Crystal record: Sc3PtMn2 (P4/mmm)

Sc3PtMn2 was derived from Sc3PtNi2 (P4/mmm) by replacing Ni by Mn.

Structure relaxed by r2SCAN in a DFT program. Relaxed separately: the hybrid HSE06 and PBEsol.

Computing times, on virtual CPUs of a shared AMD EPYC server
Method | k-points | One run
r2SCAN | 12×12×4 | 96 s on 1 CPU
PBEsol | 12×12×4 | 47 s on 1 CPU
r2SCAN (second run) | 12×12×4 | 66 s on 1 CPU
HSE06 | 10×10×3 | 39 s on 8 CPUs
PBEsol+DMFT (w2dynamics) | 12×12×4 | not given
One run is the wall time to compute the 6-atom cell from scratch, at fixed geometry with those k-points, plus any analysis of its bands, orbitals and charges, which differs between methods. DMFT's k-points and times are for primitive cells, which can have fewer atoms, and one run covers its bands and all the iterations of its loop.

A machine-learned potential finds that this structure, once disturbed, distorts and gains at least 9 meV per atom. r2SCAN tends to overstate a metal's moments. The formation energy's elemental references include antiferromagnetic fcc Mn. HSE06 tends to make a metal's bands too wide and its moments too large, so a GGA is often nearer to measurement. The spins were started parallel, and another order may lie lower.

data_Sc3PtMn2
_symmetry_space_group_name_H-M 'P4/mmm'
_symmetry_Int_Tables_number 123
_cell_length_a 3.366
_cell_length_b 3.366
_cell_length_c 9.885
_cell_angle_alpha 90
_cell_angle_beta 90
_cell_angle_gamma 90
loop_
_atom_site_label
_atom_site_fract_x
_atom_site_fract_y
_atom_site_fract_z
Sc1 0 0 0
Sc2 0 0 0.3417
Mn1 0.5 0.5 0.1681
Pt1 0.5 0.5 0.5

Formation energy (eV/atom): r2SCAN gives −0.511, HSE06 gives −0.515, PBEsol gives −0.335
Spin moment per atom (μB): r2SCAN gives 1.10, HSE06 gives 1.27, PBEsol gives 0.53
Volume per atom (Å³): r2SCAN gives 18.67, HSE06 gives 19.50, PBEsol gives 16.23
Bulk modulus (GPa): r2SCAN gives 80, HSE06 gives 83, PBEsol gives 93

It has no band gap in r2SCAN, and the states at the Fermi level are mainly Sc d and Mn d. It has none in HSE06 either. Dynamical mean-field theory (PBEsol+DMFT in w2dynamics; U = 6 eV and J = 0.76 eV on Mn d) describes the paramagnet at 600 K. Such results depend on U and J. The paramagnet is a metal whose carriers scatter strongly off the large moments of Mn, so no mass enhancement is given. It has unscreened d moments of up to 3.2 μB.

At 0 K, PBEsol finds no imaginary vibration at the zone centre, though the machine-learned potential MACE-MPA-0 finds a vibration that is very soft or unstable.